Crystal record: C6H23N3NiO7Te (P-1)

C6H23N3NiO7Te was built from C6H23N3NiO7S (P-1) by replacing S by Te.

How was it computed?
Our DFT code relaxed the cell in rVV10, with our DFT code's soft PAW datasets, plane waves to 420 eV, Gaussian smearing of 0.02 eV. That geometry also served for the hybrid HSE06 (our DFT code).

Computing times, on virtual CPUs of a shared AMD EPYC server
Method | k-points | One run
rVV10 (our DFT code) | 3×3×2 | 88 s on 4 CPUs
r2SCAN+rVV10 (VASP) | 3×3×2 | not given
rMGGAC (VASP) | 3×3×2 | not given
B3LYP (VASP) | 2×2×1 | not given
HSE06 (our DFT code) | 2×2×1 | 90 s on 4 CPUs
PBEsol+DMFT (w2dynamics) | 6×4×4 | not given
One run is the wall time to compute the 82-atom cell from scratch, at fixed geometry with those k-points, plus any analysis of its bands, orbitals and charges, which differs between methods. DMFT's k-points and times are for primitive cells, which can have fewer atoms, and one run covers its bands and all the iterations of its loop.

Spin-orbit coupling is left out of the properties listed below, though the crystal holds Te. The formation energy's elemental references include diamond-cubic C. Bulk C6H23N3NiO7Te was computed with parallel spins. At its relaxed geometry under rVV10, one antiparallel start ends within 15 meV per magnetic atom, so the true order is left open.

Where are the atoms?
The crystal is triclinic (P-1). Its primitive cell in POSCAR format:
C6H23N3NiO7Te
1.0
7.5415 0.069 0.1887
1.8191 8.3555 -0.1117
3.8343 2.4826 11.435
H C N O Te Ni
46 12 6 14 2 2
Direct
0.2715 0.7824 0.3889
0.7285 0.2176 0.6111
0.0385 0.8349 0.4401
0.9615 0.1651 0.5599
0.9928 0.1137 0.1308
0.0072 0.8863 0.8692
0.2775 0.3446 0.2827
0.7225 0.6554 0.7173
0.0715 0.3921 0.254
0.9285 0.6079 0.746
0.2619 0.6391 0.2679
0.7381 0.3609 0.7321
0.0328 0.6197 0.3692
0.9672 0.3803 0.6308
0.0031 0.6908 0.173
0.9969 0.3092 0.827
0.8922 0.8599 0.2405
0.1078 0.1401 0.7595
0.1314 0.8997 0.0202
0.8686 0.1003 0.9798
0.3101 0.8435 0.0913
0.6899 0.1565 0.9087
0.4013 0.1156 0.009
0.5987 0.8844 0.991
0.2236 0.1517 0.9384
0.7764 0.8483 0.0616
0.0602 0.3909 0.0478
0.9398 0.6091 0.9522
0.2728 0.4155 0.9336
0.7272 0.5845 0.0664
0.4538 0.3396 0.086
0.5462 0.6604 0.914
0.2924 0.525 0.0894
0.7076 0.475 0.9106
0.5588 0.0846 0.1957
0.4412 0.9154 0.8043
0.5156 0.9083 0.2706
0.4844 0.0917 0.7294
0.2071 0.0024 0.5105
0.7929 0.9976 0.4894
0.317 0.1563 0.4333
0.683 0.8437 0.5667
0.3614 0.3599 0.6666
0.6386 0.6401 0.3334
0.4406 0.2835 0.5502
0.5594 0.7165 0.4498
0.1211 0.7081 0.3044
0.8789 0.2919 0.6956
0.032 0.7883 0.2055
0.968 0.2117 0.7945
0.1591 0.8956 0.1034
0.8409 0.1044 0.8966
0.2513 0.1663 0.0174
0.7487 0.8337 0.9826
0.2147 0.3475 0.023
0.7853 0.6525 0.977
0.302 0.3909 0.1048
0.698 0.6091 0.8952
0.1496 0.8279 0.3642
0.8504 0.1721 0.6358
0.134 0.0651 0.1227
0.866 0.9349 0.8773
0.2059 0.3257 0.2304
0.7941 0.6743 0.7696
0.8743 0.1347 0.3684
0.1257 0.8653 0.6316
0.4586 0.3001 0.4005
0.5414 0.6999 0.5995
0.7912 0.4896 0.2622
0.2088 0.5104 0.7378
0.7161 0.2244 0.1636
0.2839 0.7756 0.8364
0.473 0.002 0.2133
0.527 0.998 0.7867
0.2095 0.0983 0.4443
0.7905 0.9017 0.5557
0.4471 0.267 0.6315
0.5529 0.733 0.3685
0.7064 0.2899 0.2987
0.2936 0.7101 0.7013
0.1761 0.0747 0.2825
0.8239 0.9253 0.7175

What does the calculation predict?
Band gap (eV): rVV10 gives 0.72, HSE06 gives 3.09
Formation energy (eV/atom): rVV10 gives −0.501
Spin moment per atom (μB): rVV10 gives 0.05, HSE06 gives 0.05
Volume per atom (Å³): rVV10 gives 8.73

In rVV10 the valence edge is mainly Ni d and N p. Dynamical mean-field theory (PBEsol+DMFT in w2dynamics; U = 8.9 eV and J = 0.93 eV on Ni d; a static U of 6 eV on N p and 8 eV on O p and 2 eV on Te p) describes the paramagnet at 600 K. Such results depend on U and J, and a gap is typically 0.6 eV off. The paramagnet is an insulator, whose states are 30% Ni d just below the gap and 1% just above. It has a gap of about 2.0 eV and unscreened d moments of up to 1.8 μB.

What is known of its stability?
At 0 K, rVV10 finds no imaginary vibration at the zone centre.